Relaxed structures: AgAl3

Films of AgAl3 with (110) faces were cut to different thicknesses. Each has the bulk's composition, and bare surfaces. Indices refer to the conventional cell of the ordered crystal (P4/nmm). On the cubic axes of the simpler crystal in which Al and Ag aren't told apart, (110) is of the type {100}. The in-plane lattice was held at the bulk's, and all atoms relaxed.

The (110) surface of AgAl3 (P4/nmm), 4.1 Å film, relaxed in r2SCAN:
16
Lattice="15.9091 0 0 0 4.0454 0 0 0 15.0315" pbc="T T F"
Ag 2.95 1.011 6.474
Al 6.919 1.011 6.514
Al 11.007 1.011 6.534
Al 14.92 1.011 6.532
Al 0.989 3.034 6.532
Al 4.902 3.034 6.534
Al 8.991 3.034 6.514
Ag 12.959 3.034 6.474
Al 0.989 1.011 8.499
Al 4.902 1.011 8.497
Al 8.991 1.011 8.518
Al 6.919 3.034 8.518
Al 11.007 3.034 8.497
Al 14.92 3.034 8.499
Ag 12.959 1.011 8.557
Ag 2.95 3.034 8.557

The (110) surface of AgAl3 (P4/nmm), 4.1 Å film, relaxed in PBEsol:
16
Lattice="15.7681 0 0 0 4.0631 0 0 0 15.0315" pbc="T T F"
Ag 2.905 1.016 6.462
Al 6.826 1.016 6.513
Al 10.973 1.016 6.512
Al 14.768 1.016 6.517
Al 1 3.047 6.517
Al 4.795 3.047 6.512
Al 8.942 3.047 6.513
Ag 12.863 3.047 6.462
Al 1 1.016 8.515
Al 4.795 1.016 8.52
Al 8.942 1.016 8.518
Al 6.826 3.047 8.518
Al 10.973 3.047 8.52
Al 14.768 3.047 8.515
Ag 12.863 1.016 8.569
Ag 2.905 3.047 8.569

The (110) surface of AgAl3 (P4/nmm), 6.1 Å film, relaxed in r2SCAN:
24
Lattice="15.9091 0 0 0 4.0454 0 0 0 17.0631" pbc="T T F"
Ag 2.942 1.011 6.508
Al 6.952 1.011 6.488
Al 10.927 1.011 6.511
Al 14.946 1.011 6.504
Al 0.963 3.034 6.504
Al 4.982 3.034 6.511
Al 8.957 3.034 6.488
Ag 12.968 3.034 6.508
Al 0.978 1.011 8.532
Al 4.972 1.011 8.532
Al 8.954 1.011 8.532
Ag 12.899 1.011 8.532
Ag 3.01 3.034 8.532
Al 6.955 3.034 8.532
Al 10.937 3.034 8.532
Al 14.931 3.034 8.532
Ag 2.942 1.011 10.555
Al 6.952 1.011 10.575
Al 10.927 1.011 10.552
Al 14.946 1.011 10.559
Al 0.963 3.034 10.559
Al 4.982 3.034 10.552
Al 8.957 3.034 10.575
Ag 12.968 3.034 10.555

The (110) surface of AgAl3 (P4/nmm), 6.1 Å film, relaxed in PBEsol:
24
Lattice="15.7681 0 0 0 4.0631 0 0 0 17.0631" pbc="T T F"
Ag 2.917 1.016 6.511
Al 6.878 1.016 6.479
Al 10.887 1.016 6.483
Al 14.772 1.016 6.492
Al 0.996 3.047 6.492
Al 4.881 3.047 6.483
Al 8.89 3.047 6.479
Ag 12.851 3.047 6.511
Al 0.988 1.016 8.532
Al 4.885 1.016 8.532
Al 8.897 1.016 8.532
Ag 12.791 1.016 8.532
Ag 2.977 3.047 8.532
Al 6.872 3.047 8.532
Al 10.883 3.047 8.532
Al 14.781 3.047 8.532
Ag 2.917 1.016 10.552
Al 6.878 1.016 10.584
Al 10.887 1.016 10.58
Al 14.772 1.016 10.572
Al 0.996 3.047 10.572
Al 4.881 3.047 10.58
Al 8.89 3.047 10.584
Ag 12.851 3.047 10.552

The (110) surface of AgAl3 (P4/nmm), 8.1 Å film, relaxed in r2SCAN:
32
Lattice="15.9091 0 0 0 4.0454 0 0 0 19.0946" pbc="T T F"
Ag 2.986 1.011 6.532
Al 6.9 1.011 6.493
Al 10.956 1.011 6.493
Al 14.957 1.011 6.452
Al 0.952 3.034 6.452
Al 4.953 3.034 6.493
Al 9.009 3.034 6.493
Ag 12.923 3.034 6.532
Al 0.965 1.011 8.507
Al 4.964 1.011 8.536
Al 8.958 1.011 8.514
Ag 12.94 1.011 8.549
Ag 2.969 3.034 8.549
Al 6.951 3.034 8.514
Al 10.945 3.034 8.536
Al 14.944 3.034 8.507
Ag 2.969 1.011 10.546
Ag 12.94 3.034 10.546
Al 6.951 1.011 10.58
Al 10.945 1.011 10.559
Al 14.944 1.011 10.588
Al 0.965 3.034 10.588
Al 4.964 3.034 10.559
Al 8.958 3.034 10.58
Al 0.952 1.011 12.643
Al 4.953 1.011 12.601
Al 9.009 1.011 12.601
Ag 12.923 1.011 12.563
Ag 2.986 3.034 12.563
Al 6.9 3.034 12.601
Al 10.956 3.034 12.601
Al 14.957 3.034 12.643

The (110) surface of AgAl3 (P4/nmm), 8.1 Å film, relaxed in PBEsol:
32
Lattice="15.7681 0 0 0 4.0631 0 0 0 19.0946" pbc="T T F"
Al 14.787 1.016 6.424
Al 0.981 3.047 6.424
Ag 2.939 1.016 6.543
Al 6.822 1.016 6.482
Al 10.931 1.016 6.467
Al 4.837 3.047 6.467
Al 8.946 3.047 6.482
Ag 12.829 3.047 6.543
Al 0.967 1.016 8.493
Al 4.878 1.016 8.526
Al 8.895 1.016 8.506
Al 6.873 3.047 8.506
Al 10.89 3.047 8.526
Al 14.801 3.047 8.493
Ag 12.835 1.016 8.559
Ag 2.933 3.047 8.559
Ag 2.933 1.016 10.536
Ag 12.835 3.047 10.536
Al 6.873 1.016 10.589
Al 10.89 1.016 10.568
Al 14.801 1.016 10.602
Al 0.967 3.047 10.602
Al 4.878 3.047 10.568
Al 8.895 3.047 10.589
Al 4.837 1.016 12.627
Al 8.946 1.016 12.612
Ag 12.829 1.016 12.552
Ag 2.939 3.047 12.552
Al 6.822 3.047 12.612
Al 10.931 3.047 12.627
Al 0.981 1.016 12.671
Al 14.787 3.047 12.671
